Relaxed structures: Hf2VPt

In Hf2VPt, every Hf atom was replaced by Ti or Ta. Each began in the structure of Hf2VPt, and the atoms and the lattice relaxed within its symmetry.

Hf2VPt (P4/mmm), relaxed in OFR2 (VASP):
{"group": "P4/mmm", "cell": {"a": 3.268, "c": 6.486}, "sites": [["Hf", "2g", 0, 0, 0.2455], ["Pt", "1d", 0.5, 0.5, 0.5], ["V", "1c", 0.5, 0.5, 0]]}

Hf2VPt (P4/mmm), relaxed in r2SCAN+SOC (our DFT code):
{"group": "P4/mmm", "cell": {"a": 3.291, "c": 6.519}, "sites": [["Hf", "2g", 0, 0, 0.246], ["Pt", "1d", 0.5, 0.5, 0.5], ["V", "1c", 0.5, 0.5, 0]]}

Hf2VPt (P4/mmm), relaxed in HSE06 (our DFT code):
{"group": "P4/mmm", "cell": {"a": 3.29, "c": 6.572}, "sites": [["Hf", "2g", 0, 0, 0.2463], ["Pt", "1d", 0.5, 0.5, 0.5], ["V", "1c", 0.5, 0.5, 0]]}

Hf2VPt (P4/mmm), relaxed in rev-vdW-DF2 (CP2K):
{"group": "P4/mmm", "cell": {"a": 3.29, "c": 6.511}, "sites": [["Hf", "2g", 0, 0, 0.2449], ["Pt", "1d", 0.5, 0.5, 0.5], ["V", "1c", 0.5, 0.5, 0]]}

Ti2VPt (P4/mmm), relaxed in PBEsol (our DFT code):
{"group": "P4/mmm", "cell": {"a": 3.096, "c": 6.172}, "sites": [["Pt", "1d", 0.5, 0.5, 0.5], ["Ti", "2g", 0, 0, 0.2412], ["V", "1c", 0.5, 0.5, 0]]}

Ti2VPt (P4/mmm), relaxed in LDA (Quantum ESPRESSO):
{"group": "P4/mmm", "cell": {"a": 3.066, "c": 6.11}, "sites": [["Pt", "1d", 0.5, 0.5, 0.5], ["Ti", "2g", 0, 0, 0.24], ["V", "1c", 0.5, 0.5, 0]]}

Ti2VPt (P4/mmm), relaxed in OFR2 (VASP):
{"group": "P4/mmm", "cell": {"a": 3.105, "c": 6.202}, "sites": [["Pt", "1d", 0.5, 0.5, 0.5], ["Ti", "2g", 0, 0, 0.2422], ["V", "1c", 0.5, 0.5, 0]]}

Ti2VPt (P4/mmm), relaxed in r2SCAN+SOC (our DFT code):
{"group": "P4/mmm", "cell": {"a": 3.12, "c": 6.22}, "sites": [["Pt", "1d", 0.5, 0.5, 0.5], ["Ti", "2g", 0, 0, 0.2425], ["V", "1c", 0.5, 0.5, 0]]}

Ti2VPt (P4/mmm), relaxed in HSE06 (our DFT code):
{"group": "P4/mmm", "cell": {"a": 3.084, "c": 6.3}, "sites": [["Pt", "1d", 0.5, 0.5, 0.5], ["Ti", "2g", 0, 0, 0.2382], ["V", "1c", 0.5, 0.5, 0]]}

Ti2VPt (P4/mmm), relaxed in rev-vdW-DF2 (CP2K):
{"group": "P4/mmm", "cell": {"a": 3.119, "c": 6.214}, "sites": [["Pt", "1d", 0.5, 0.5, 0.5], ["Ti", "2g", 0, 0, 0.2406], ["V", "1c", 0.5, 0.5, 0]]}

Ta2VPt (P4/mmm), relaxed in PBEsol (our DFT code):
{"group": "P4/mmm", "cell": {"a": 3.191, "c": 6.208}, "sites": [["Pt", "1d", 0.5, 0.5, 0.5], ["Ta", "2g", 0, 0, 0.2363], ["V", "1c", 0.5, 0.5, 0]]}

Ta2VPt (P4/mmm), relaxed in LDA (Quantum ESPRESSO):
{"group": "P4/mmm", "cell": {"a": 3.161, "c": 6.171}, "sites": [["Pt", "1d", 0.5, 0.5, 0.5], ["Ta", "2g", 0, 0, 0.2352], ["V", "1c", 0.5, 0.5, 0]]}

Ta2VPt (P4/mmm), relaxed in OFR2 (VASP):
{"group": "P4/mmm", "cell": {"a": 3.196, "c": 6.221}, "sites": [["Pt", "1d", 0.5, 0.5, 0.5], ["Ta", "2g", 0, 0, 0.2366], ["V", "1c", 0.5, 0.5, 0]]}

Ta2VPt (P4/mmm), relaxed in r2SCAN+SOC (our DFT code):
{"group": "P4/mmm", "cell": {"a": 3.217, "c": 6.208}, "sites": [["Pt", "1d", 0.5, 0.5, 0.5], ["Ta", "2g", 0, 0, 0.2385], ["V", "1c", 0.5, 0.5, 0]]}

Ta2VPt (P4/mmm), relaxed in HSE06 (our DFT code):
{"group": "P4/mmm", "cell": {"a": 3.196, "c": 6.268}, "sites": [["Pt", "1d", 0.5, 0.5, 0.5], ["Ta", "2g", 0, 0, 0.2339], ["V", "1c", 0.5, 0.5, 0]]}

Ta2VPt (P4/mmm), relaxed in rev-vdW-DF2 (CP2K):
{"group": "P4/mmm", "cell": {"a": 3.21, "c": 6.245}, "sites": [["Pt", "1d", 0.5, 0.5, 0.5], ["Ta", "2g", 0, 0, 0.2362], ["V", "1c", 0.5, 0.5, 0]]}

Ti2VPt (P4/mmm), held on the lattice of Hf2VPt, relaxed in r2SCAN (our DFT code):
{"group": "P4/mmm", "cell": {"a": 3.29, "c": 6.534}, "sites": [["Pt", "1d", 0.5, 0.5, 0.5], ["Ti", "2g", 0, 0, 0.2452], ["V", "1c", 0.5, 0.5, 0]]}

Ti2VPt (P4/mmm), held on the lattice of Hf2VPt, relaxed in PBEsol (our DFT code):
{"group": "P4/mmm", "cell": {"a": 3.269, "c": 6.466}, "sites": [["Pt", "1d", 0.5, 0.5, 0.5], ["Ti", "2g", 0, 0, 0.2448], ["V", "1c", 0.5, 0.5, 0]]}

Ti2VPt (P4/mmm), held on the lattice of Hf2VPt, relaxed in LDA (Quantum ESPRESSO):
{"group": "P4/mmm", "cell": {"a": 3.242, "c": 6.386}, "sites": [["Pt", "1d", 0.5, 0.5, 0.5], ["Ti", "2g", 0, 0, 0.2441], ["V", "1c", 0.5, 0.5, 0]]}

Ti2VPt (P4/mmm), held on the lattice of Hf2VPt, relaxed in OFR2 (VASP):
{"group": "P4/mmm", "cell": {"a": 3.268, "c": 6.486}, "sites": [["Pt", "1d", 0.5, 0.5, 0.5], ["Ti", "2g", 0, 0, 0.2454], ["V", "1c", 0.5, 0.5, 0]]}

Ti2VPt (P4/mmm), held on the lattice of Hf2VPt, relaxed in r2SCAN+SOC (our DFT code):
{"group": "P4/mmm", "cell": {"a": 3.291, "c": 6.519}, "sites": [["Pt", "1d", 0.5, 0.5, 0.5], ["Ti", "2g", 0, 0, 0.2458], ["V", "1c", 0.5, 0.5, 0]]}

Ti2VPt (P4/mmm), held on the lattice of Hf2VPt, relaxed in HSE06 (our DFT code):
{"group": "P4/mmm", "cell": {"a": 3.29, "c": 6.571}, "sites": [["Pt", "1d", 0.5, 0.5, 0.5], ["Ti", "2g", 0, 0, 0.2409], ["V", "1c", 0.5, 0.5, 0]]}

Ti2VPt (P4/mmm), held on the lattice of Hf2VPt, relaxed in rev-vdW-DF2 (CP2K):
{"group": "P4/mmm", "cell": {"a": 3.29, "c": 6.511}, "sites": [["Pt", "1d", 0.5, 0.5, 0.5], ["Ti", "2g", 0, 0, 0.2438], ["V", "1c", 0.5, 0.5, 0]]}
